Rb3VSe4 (I-43m)

Rb3VSe4 was built from Tl3VSe4 (I-43m) by replacing Tl by Rb.

We optimised the atoms and lattice with plane-wave HSE06 in our DFT code, keeping the symmetry. For comparison we relaxed it with r2SCAN (our DFT code), r2SCAN+SOC (our DFT code) and the machine-learned potential PET-OMat-S.

Computing times, on virtual CPUs of a shared AMD EPYC server
Method | k-points | One run
HSE06 (our DFT code) | 4×4×4 | 2.3 min on 2 CPUs
HSE06 (VASP) | 3×3×3 | not given
r2SCAN (our DFT code) | 4×4×4 | 46 s on 1 CPU
r2SCAN+SOC (our DFT code) | 4×4×4 | 64 s on 2 CPUs
DD-r2SCANH (our DFT code) | 3×3×3 | 98 s on 2 CPUs
PET-OMat-S | n/a | 1.7 s on 1 CPU
One run is the wall time to compute the 8-atom cell from scratch, at fixed geometry with those k-points, plus any analysis of its bands, orbitals and charges, which differs between methods. One run of DD-r2SCANH (our DFT code) leaves out the run for its permittivity. Semilocal runs correct the energies, forces and stresses of HSE06 (VASP) for a coarse k-mesh, and a single run's time leaves them out.

A machine-learned potential finds that this structure, once disturbed, distorts and gains at least 12 meV per atom.

The crystal is cubic (I-43m). Its primitive cell in extended XYZ format, in Å:
8
Lattice="-4.1526 4.1526 4.1526 4.1526 -4.1526 4.1526 4.1526 4.1526 -4.1526" pbc="T T T"
V 0 0 0
Se -1.314 1.314 1.314
Se 1.314 -1.314 1.314
Se 2.839 2.839 2.839
Se 1.314 1.314 -1.314
Rb 0 0 4.153
Rb 0 4.153 0
Rb 4.153 0 0

Property | HSE06 | r2SCAN | r2SCAN+SOC | PET-OMat-S
Band gap (eV) | 2.16 | 1.48 | 1.42 | n/a
Formation energy (eV/atom) | −1.133 | −1.224 | −1.223 | −1.027
Volume per atom (Å³) | 35.80 | 35.07 | 35.07 | 36.65
Harmonic-mean electron mass (m_e) | n/a | 1.202 | 1.201 | n/a
Harmonic-mean hole mass (m_e) | n/a | 1.20 | 1.18 | n/a
Highest TO phonon at Γ (cm⁻¹) | n/a | n/a | n/a | 354

In HSE06 the gap is direct. The hybrid DD-r2SCANH in our DFT code disagrees on the band gap, giving 3.07 eV. Local-orbital LDA in the program CP2K disagrees on the volume per atom, giving 31.59 Å³.

At 0 K, PBEsol in our DFT code finds it unstable against strain.